Relaxed structures: Ti3HfCN3

In Ti3HfCN3, every Ti atom was replaced by V, Cr or Zr. Each began in the structure of Ti3HfCN3, and the atoms and the lattice relaxed within its symmetry.

Ti3HfCN3 (P4/mmm), relaxed in rVV10 (our DFT code):
{"group": "P4/mmm", "cell": {"a": 4.375, "c": 4.421}, "sites": [["C", "1b", 0, 0, 0.5], ["Hf", "1a", 0, 0, 0], ["N", "1d", 0.5, 0.5, 0.5], ["N", "2f", 0, 0.5, 0], ["Ti", "1c", 0.5, 0.5, 0], ["Ti", "2e", 0, 0.5, 0.5]]}

Ti3HfCN3 (P4/mmm), relaxed in MS2 (VASP):
{"group": "P4/mmm", "cell": {"a": 4.325, "c": 4.37}, "sites": [["C", "1b", 0, 0, 0.5], ["Hf", "1a", 0, 0, 0], ["N", "1d", 0.5, 0.5, 0.5], ["N", "2f", 0, 0.5, 0], ["Ti", "1c", 0.5, 0.5, 0], ["Ti", "2e", 0, 0.5, 0.5]]}

Ti3HfCN3 (P4/mmm), relaxed in vdW-DF2 (SIESTA):
{"group": "P4/mmm", "cell": {"a": 4.434, "c": 4.494}, "sites": [["C", "1b", 0, 0, 0.5], ["Hf", "1a", 0, 0, 0], ["N", "1d", 0.5, 0.5, 0.5], ["N", "2f", 0, 0.5, 0], ["Ti", "1c", 0.5, 0.5, 0], ["Ti", "2e", 0, 0.5, 0.5]]}

V3HfCN3 (P4/mmm), spin-polarized, unstable to distortion according to a learned potential, relaxed in PBEsol (GPAW):
{"group": "P4/mmm", "cell": {"a": 4.221, "c": 4.285}, "sites": [["C", "1b", 0, 0, 0.5], ["Hf", "1a", 0, 0, 0], ["N", "1d", 0.5, 0.5, 0.5], ["N", "2f", 0, 0.5, 0], ["V", "1c", 0.5, 0.5, 0], ["V", "2e", 0, 0.5, 0.5]]}

V3HfCN3 (P4/mmm), spin-polarized, unstable to distortion according to a learned potential, relaxed in rVV10 (our DFT code) (doubtful):
{"group": "P4/mmm", "cell": {"a": 4.284, "c": 4.377}, "sites": [["C", "1b", 0, 0, 0.5], ["Hf", "1a", 0, 0, 0], ["N", "1d", 0.5, 0.5, 0.5], ["N", "2f", 0, 0.5, 0], ["V", "1c", 0.5, 0.5, 0], ["V", "2e", 0, 0.5, 0.5]]}

Cr3HfCN3 (P4/mmm), spin-polarized, unstable to distortion according to a learned potential, relaxed in PBEsol (GPAW):
{"group": "P4/mmm", "cell": {"a": 4.233, "c": 4.299}, "sites": [["C", "1b", 0, 0, 0.5], ["Cr", "1c", 0.5, 0.5, 0], ["Cr", "2e", 0, 0.5, 0.5], ["Hf", "1a", 0, 0, 0], ["N", "1d", 0.5, 0.5, 0.5], ["N", "2f", 0, 0.5, 0]]}

Cr3HfCN3 (P4/mmm), spin-polarized, unstable to distortion according to a learned potential, relaxed in rVV10 (our DFT code):
{"group": "P4/mmm", "cell": {"a": 4.312, "c": 4.379}, "sites": [["C", "1b", 0, 0, 0.5], ["Cr", "1c", 0.5, 0.5, 0], ["Cr", "2e", 0, 0.5, 0.5], ["Hf", "1a", 0, 0, 0], ["N", "1d", 0.5, 0.5, 0.5], ["N", "2f", 0, 0.5, 0]]}

Cr3HfCN3 (P4/mmm), spin-polarized, unstable to distortion according to a learned potential, relaxed in HSE06 (our DFT code):
{"group": "P4/mmm", "cell": {"a": 4.297, "c": 4.318}, "sites": [["C", "1b", 0, 0, 0.5], ["Cr", "1c", 0.5, 0.5, 0], ["Cr", "2e", 0, 0.5, 0.5], ["Hf", "1a", 0, 0, 0], ["N", "1d", 0.5, 0.5, 0.5], ["N", "2f", 0, 0.5, 0]]}

Zr3HfCN3 (P4/mmm), relaxed in PBEsol (GPAW):
{"group": "P4/mmm", "cell": {"a": 4.565, "c": 4.563}, "sites": [["C", "1b", 0, 0, 0.5], ["Hf", "1a", 0, 0, 0], ["N", "1d", 0.5, 0.5, 0.5], ["N", "2f", 0, 0.5, 0], ["Zr", "1c", 0.5, 0.5, 0], ["Zr", "2e", 0, 0.5, 0.5]]}

Zr3HfCN3 (P4/mmm), relaxed in rVV10 (our DFT code):
{"group": "P4/mmm", "cell": {"a": 4.642, "c": 4.639}, "sites": [["C", "1b", 0, 0, 0.5], ["Hf", "1a", 0, 0, 0], ["N", "1d", 0.5, 0.5, 0.5], ["N", "2f", 0, 0.5, 0], ["Zr", "1c", 0.5, 0.5, 0], ["Zr", "2e", 0, 0.5, 0.5]]}

Zr3HfCN3 (P4/mmm), relaxed in MS2 (VASP):
{"group": "P4/mmm", "cell": {"a": 4.586, "c": 4.583}, "sites": [["C", "1b", 0, 0, 0.5], ["Hf", "1a", 0, 0, 0], ["N", "1d", 0.5, 0.5, 0.5], ["N", "2f", 0, 0.5, 0], ["Zr", "1c", 0.5, 0.5, 0], ["Zr", "2e", 0, 0.5, 0.5]]}

Zr3HfCN3 (P4/mmm), relaxed in HSE06 (our DFT code):
{"group": "P4/mmm", "cell": {"a": 4.584, "c": 4.58}, "sites": [["C", "1b", 0, 0, 0.5], ["Hf", "1a", 0, 0, 0], ["N", "1d", 0.5, 0.5, 0.5], ["N", "2f", 0, 0.5, 0], ["Zr", "1c", 0.5, 0.5, 0], ["Zr", "2e", 0, 0.5, 0.5]]}

Zr3HfCN3 (P4/mmm), relaxed in vdW-DF2 (SIESTA):
{"group": "P4/mmm", "cell": {"a": 4.703, "c": 4.701}, "sites": [["C", "1b", 0, 0, 0.5], ["Hf", "1a", 0, 0, 0], ["N", "1d", 0.5, 0.5, 0.5], ["N", "2f", 0, 0.5, 0], ["Zr", "1c", 0.5, 0.5, 0], ["Zr", "2e", 0, 0.5, 0.5]]}

V3HfCN3 (P4/mmm), held on the lattice of Ti3HfCN3, spin-polarized, relaxed in r2SCAN (our DFT code):
{"group": "P4/mmm", "cell": {"a": 4.333, "c": 4.379}, "sites": [["C", "1b", 0, 0, 0.5], ["Hf", "1a", 0, 0, 0], ["N", "1d", 0.5, 0.5, 0.5], ["N", "2f", 0, 0.5, 0], ["V", "1c", 0.5, 0.5, 0], ["V", "2e", 0, 0.5, 0.5]]}

V3HfCN3 (P4/mmm), held on the lattice of Ti3HfCN3, spin-polarized, relaxed in PBEsol (GPAW):
{"group": "P4/mmm", "cell": {"a": 4.314, "c": 4.356}, "sites": [["C", "1b", 0, 0, 0.5], ["Hf", "1a", 0, 0, 0], ["N", "1d", 0.5, 0.5, 0.5], ["N", "2f", 0, 0.5, 0], ["V", "1c", 0.5, 0.5, 0], ["V", "2e", 0, 0.5, 0.5]]}

V3HfCN3 (P4/mmm), held on the lattice of Ti3HfCN3, spin-polarized, relaxed in rVV10 (our DFT code) (doubtful):
{"group": "P4/mmm", "cell": {"a": 4.375, "c": 4.421}, "sites": [["C", "1b", 0, 0, 0.5], ["Hf", "1a", 0, 0, 0], ["N", "1d", 0.5, 0.5, 0.5], ["N", "2f", 0, 0.5, 0], ["V", "1c", 0.5, 0.5, 0], ["V", "2e", 0, 0.5, 0.5]]}
